Crystal record: Co2WSi2 (I4/mmm)

The starting structure is that of HfNi2Si2 (I4/mmm), with Ni replaced by Co and Hf replaced by W.

The geometry is from r2SCAN (our DFT code, 500 eV cutoff) under symmetry constraints. Single-point runs followed with the hybrid HSE06 (our DFT code) and PBEsol+SOC (VASP). Values from PBEsol (our DFT code) follow a separate relaxation.

Computing times, on virtual CPUs of a shared Intel Xeon server
Method | k-points | One run
r2SCAN (our DFT code) | 11×11×11 | 57 s on 1 CPU
r2SCAN (VASP) | 11×11×11 | not given
PBEsol (our DFT code) | 11×11×11 | 35 s on 1 CPU
PBEsol+SOC (VASP) | 11×11×11 | not given
r2SCAN+rVV10 (our DFT code) | 11×11×11 | 29 s on 1 CPU
r2SCAN-L (VASP) | 11×11×11 | not given
HSE06 (our DFT code) | 10×10×10 | 65 s on 6 CPUs
HSE12s (our DFT code) | 10×10×10 | 62 s on 6 CPUs
One run is the wall time to compute the 5-atom cell from scratch, at fixed geometry with those k-points, plus any analysis of its bands, orbitals and charges, which differs between methods.

The properties listed below are for a state with no moment on Co. HSE06 tends to make a metal's bands too wide and its moments too large, so a GGA is often nearer to measurement. The density of states is a broadened average over interpolated bands, and can be 20% or more from the value at the Fermi level itself.

data_Co2WSi2
_symmetry_space_group_name_H-M 'I4/mmm'
_symmetry_Int_Tables_number 139
_cell_length_a 3.512
_cell_length_b 3.512
_cell_length_c 9.821
_cell_angle_alpha 90
_cell_angle_beta 90
_cell_angle_gamma 90
loop_
_atom_site_label
_atom_site_fract_x
_atom_site_fract_y
_atom_site_fract_z
Si1 0 0 0.3829
Co1 0 0.5 0.25
W1 0 0 0

Property | Method and value
Formation energy (eV/atom) | r2SCAN gives −0.069, PBEsol gives −0.237
Volume per atom (Å³) | r2SCAN gives 12.12, PBEsol gives 12.08
Bulk modulus (GPa) | PBEsol gives 244
Density of states at E_F (states/eV per atom) | r2SCAN gives 0.66, HSE06 gives 0.37, PBEsol gives 0.74, PBEsol+SOC gives 0.76
Shear modulus (GPa) | PBEsol gives 89
Debye temperature from elasticity (K) | PBEsol gives 438

It has no band gap in r2SCAN, and the states at the Fermi level are mainly Co d and W d. It has none in HSE06 or HSE12s either. The machine-learned potential MACE-MPA-0 disagrees on the shear modulus, giving 59 GPa.

At 0 K, PBEsol finds no imaginary vibration at the zone centre, though the machine-learned potential MACE-MPA-0 finds it unstable, with imaginary vibration in a supercell of 40 atoms (down to 39i cm⁻¹).